Relaxed structures: Y3RuGa3Ge2

One point defect at a time was put into Y3RuGa3Ge2: Ge-on-Ga antisite; Ga-on-Ge antisite; Y vacancy. The perfect cell has 27 atoms. Its lattice was held, and the atoms relaxed.

Y3RuGa3Ge2 (P31m), relaxed in r2SCAN (VASP):
{"group": "P31m", "cell": {"a": 6.97, "c": 4.213}, "sites": [["Ga", "3c", 0, 0.7725, 0.5001], ["Ge", "2b", "1/3", "2/3", 0.4999], ["Ru", "1a", 0, 0, 0.0001], ["Y", "3c", 0, 0.4128, 0.9999]]}

Y3RuGa3Ge2 (started in P31m), relaxed in PBEsol (VASP):
{"group": "P-62m", "cell": {"a": 6.894, "c": 4.184}, "sites": [["Ga", "3f", 0, 0.2298, 0], ["Ge", "2c", "1/3", "2/3", 0], ["Ru", "1b", 0, 0, 0.5], ["Y", "3g", 0, 0.586, 0.5]]}

A neutral Ge-on-Ga antisite in Y3RuGa3Ge2 (P31m), 27-atom cell, relaxed in r2SCAN (VASP):
27
Lattice="6.9703 0 4.213 -3.4852 6.0365 4.213 -3.4852 -6.0365 4.213" pbc="T T T"
Ru -0.015 0.025 0.027
Ga -0.787 -1.433 2.107
Ga 1.635 -0.035 2.107
Ge -0.766 1.327 2.107
Y -2.045 -3.545 4.222
Y 1.433 -2.483 4.219
Y -2.887 -0.002 4.205
Ru -0.018 0.032 4.185
Y 4.092 -0.002 4.222
Y 1.446 2.499 4.205
Y -2.053 3.555 4.204
Ge 0.005 -4.025 6.32
Ge -3.481 -2.001 6.319
Ge 3.484 -2.017 6.32
Ga -0.786 -1.359 6.314
Ga 1.57 0.002 6.314
Ga -0.797 1.38 6.322
Ge -3.479 2.009 6.321
Ge 3.474 2.014 6.319
Ge 0 4.018 6.321
Y 1.433 -2.482 8.43
Y -2.866 0.002 8.426
Ru 0.002 -0.004 8.426
Y 1.431 2.483 8.426
Ga -0.793 -1.353 10.537
Ga 1.569 0.01 10.537
Ga -0.798 1.382 10.528

A neutral Ge-on-Ga antisite in Y3RuGa3Ge2 (P31m), 27-atom cell, relaxed in PBEsol (VASP):
27
Lattice="6.8942 0 4.1841 -3.4471 5.9706 4.1841 -3.4471 -5.9706 4.1841" pbc="T T T"
Ru -0.017 0.029 0.028
Ga -0.786 -1.422 2.092
Ga 1.625 -0.031 2.092
Ge -0.774 1.34 2.093
Y -2.017 -3.499 4.19
Y 1.423 -2.464 4.187
Y -2.866 -0.004 4.177
Ru -0.021 0.036 4.156
Y 4.038 -0.003 4.19
Y 1.436 2.48 4.177
Y -2.023 3.504 4.178
Ge 0.005 -3.981 6.275
Ge -3.442 -1.978 6.276
Ge 3.445 -1.994 6.275
Ga -0.782 -1.36 6.268
Ga 1.569 -0.002 6.268
Ga -0.795 1.377 6.281
Ge -3.442 1.984 6.278
Ge 3.434 1.992 6.276
Ge 0.002 3.973 6.278
Y 1.425 -2.468 8.372
Y -2.844 0.001 8.37
Ru 0.003 -0.005 8.368
Y 1.421 2.463 8.37
Ga -0.79 -1.355 10.468
Ga 1.568 0.007 10.468
Ga -0.796 1.379 10.455

A neutral Ga-on-Ge antisite in Y3RuGa3Ge2 (P31m), 27-atom cell, relaxed in r2SCAN (VASP):
{"group": "R3", "cell": {"a": 12.073, "c": 12.639}, "sites": [["Ga", "3a", 0, 0, 0.1667], ["Ga", "9b", 0.1491, 0.4093, 0.4999], ["Ga", "9b", 0.1515, 0.4082, 0.1667], ["Ga", "9b", 0.1566, 0.4156, 0.8333], ["Ge", "3a", 0, 0, 0.5005], ["Ge", "3a", 0, 0, 0.8329], ["Ge", "9b", 0.0011, 0.6673, 0.8334], ["Ru", "9b", 0.0006, 0.3335, 0.3333], ["Y", "9b", 0.0574, 0.8621, 0.3344], ["Y", "9b", 0.0575, 0.8622, 0.999], ["Y", "9b", 0.0579, 0.8621, 0.6667]]}

A neutral Ga-on-Ge antisite in Y3RuGa3Ge2 (P31m), 27-atom cell, relaxed in PBEsol (VASP):
{"group": "R3", "cell": {"a": 11.941, "c": 12.552}, "sites": [["Ga", "3a", 0, 0, 0.5001], ["Ga", "9b", 0.1512, 0.4102, 0.8333], ["Ga", "9b", 0.1532, 0.4093, 0.4999], ["Ga", "9b", 0.157, 0.4154, 0.1667], ["Ge", "3a", 0, 0, 0.1666], ["Ge", "3a", 0, 0, 0.8334], ["Ge", "9b", 0.0008, 0.6674, 0.1667], ["Ru", "9b", 0.0005, 0.3334, 0.6666], ["Y", "9b", 0.0569, 0.8617, 0.3325], ["Y", "9b", 0.057, 0.8616, 0.6677], ["Y", "9b", 0.0575, 0.862, 0]]}

A neutral Y vacancy in Y3RuGa3Ge2 (P31m), 27-atom cell, relaxed in r2SCAN (VASP):
26
Lattice="6.9703 0 4.213 -3.4852 6.0365 4.213 -3.4852 -6.0365 4.213" pbc="T T T"
Ga -0.813 -1.368 2.107
Ga 1.591 0.02 2.107
Ga -0.808 1.399 2.087
Y -2.122 -3.554 4.207
Y 1.414 -2.449 4.208
Y -2.978 -0.039 4.204
Ru -0.014 0.024 4.221
Y 4.139 0.061 4.207
Y 1.523 2.559 4.204
Y -2.02 3.498 4.238
Ru -3.453 5.98 4.2
Ge 0.028 -3.984 6.335
Ge -3.517 -2.022 6.297
Ge 3.436 -2.016 6.335
Ga -0.829 -1.382 6.304
Ga 1.611 0.027 6.304
Ga -0.785 1.36 6.314
Ge -3.498 2.009 6.342
Ge 3.51 2.035 6.297
Ge 0.01 4.034 6.342
Ru 0.033 -0.058 8.417
Y -2.86 0.008 8.444
Y 1.423 2.481 8.444
Ga -0.757 -1.416 10.526
Ga 1.605 -0.053 10.526
Ga -0.798 1.383 10.559

A neutral Y vacancy in Y3RuGa3Ge2 (P31m), 27-atom cell, relaxed in PBEsol (VASP):
26
Lattice="6.8942 0 4.1841 -3.4471 5.9706 4.1841 -3.4471 -5.9706 4.1841" pbc="T T T"
Ga -0.813 -1.372 2.098
Ga 1.595 0.018 2.098
Ga -0.8 1.386 2.066
Y -2.08 -3.51 4.182
Y 1.413 -2.448 4.173
Y -2.936 -0.034 4.175
Ru -0.011 0.018 4.191
Y 4.08 0.046 4.182
Y 1.498 2.525 4.175
Y -1.994 3.454 4.208
Ru -3.411 5.908 4.175
Ge -3.481 -2.004 6.242
Ge 3.476 2.013 6.242
Ge 0.033 -3.938 6.306
Ge 3.394 -1.998 6.306
Ga -0.813 -1.379 6.275
Ga 1.601 0.015 6.275
Ga -0.789 1.367 6.268
Ge -3.465 1.986 6.291
Ge 0.013 3.994 6.291
Y -2.845 0.008 8.382
Ru 0.006 -0.01 8.359
Y 1.415 2.468 8.382
Ga -0.755 -1.402 10.44
Ga 1.592 -0.047 10.44
Ga -0.797 1.381 10.494
